Relaxed structures: SmOBr

In SmOBr, a fraction x of the Sm atoms was replaced by Y. Every composition used one cell of 12 atoms with 4 of these sites, and the atoms and the lattice relaxed.

SmOBr (P4/nmm), spin-polarized, relaxed in GAM (VASP):
{"group": "P4/nmm", "origin": 2, "cell": {"a": 4.084, "c": 8.557}, "sites": [["Br", "2c", 0.25, 0.25, 0.3346], ["O", "2a", 0.25, 0.75, 0], ["Sm", "2c", 0.25, 0.25, 0.8582]]}

SmOBr (P4/nmm), spin-polarized, relaxed in HSE06 (our DFT code) (doubtful: it relaxed to a cell whose proportions differ from the given one's by over 8%):
{"group": "P4/nmm", "origin": 2, "cell": {"a": 3.909, "c": 9.061}, "sites": [["Br", "2c", 0.25, 0.25, 0.3122], ["O", "2a", 0.25, 0.75, 0], ["Sm", "2c", 0.25, 0.25, 0.8698]]}

Sm3YO4Br4 (I4mm), spin-polarized, relaxed in HSE06 (our DFT code) (doubtful: it relaxed to a cell whose proportions differ from the given one's by over 8%):
{"group": "I4mm", "cell": {"a": 5.501, "c": 18.174}, "sites": [["Br", "2a", 0, 0, 0.0948], ["Br", "2a", 0, 0, 0.5943], ["Br", "4b", 0, 0.5, 0.405], ["O", "8c", 0.2489, 0.2489, 0.7508], ["Sm", "2a", 0, 0, 0.3164], ["Sm", "4b", 0, 0.5, 0.1854], ["Y", "2a", 0, 0, 0.8105]]}

SmYO2Br2 (Imma), spin-polarized, relaxed in HSE06 (our DFT code) (doubtful: it relaxed to a cell whose proportions differ from the given one's by over 8%):
{"group": "Imma", "cell": {"a": 5.474, "b": 5.475, "c": 18.231}, "sites": [["Br", "4e", 0, 0.25, 0.404], ["Br", "4e", 0, 0.25, 0.9044], ["O", "8g", 0.25, 0.0021, 0.75], ["Sm", "4e", 0, 0.25, 0.1841], ["Y", "4e", 0, 0.25, 0.69]]}

YOBr (P4/nmm), relaxed in PBEsol (our DFT code):
{"group": "P4/nmm", "origin": 2, "cell": {"a": 3.804, "c": 8.426}, "sites": [["Br", "2c", 0.25, 0.25, 0.3272], ["O", "2a", 0.25, 0.75, 0], ["Y", "2c", 0.25, 0.25, 0.8665]]}

YOBr (P4/nmm), relaxed in GAM (VASP):
{"group": "P4/nmm", "origin": 2, "cell": {"a": 3.884, "c": 8.936}, "sites": [["Br", "2c", 0.25, 0.25, 0.3186], ["O", "2a", 0.25, 0.75, 0], ["Y", "2c", 0.25, 0.25, 0.8741]]}

YOBr (P4/nmm), relaxed in r2SCAN (VASP):
{"group": "P4/nmm", "origin": 2, "cell": {"a": 3.841, "c": 8.543}, "sites": [["Br", "2c", 0.25, 0.25, 0.3252], ["O", "2a", 0.25, 0.75, 0], ["Y", "2c", 0.25, 0.25, 0.8681]]}

YOBr (P4/nmm), relaxed in HSE06 (our DFT code) (doubtful: it relaxed to a cell whose proportions differ from the given one's by over 8%):
{"group": "P4/nmm", "origin": 2, "cell": {"a": 3.829, "c": 9.167}, "sites": [["Br", "2c", 0.25, 0.25, 0.3044], ["O", "2a", 0.25, 0.75, 0], ["Y", "2c", 0.25, 0.25, 0.878]]}
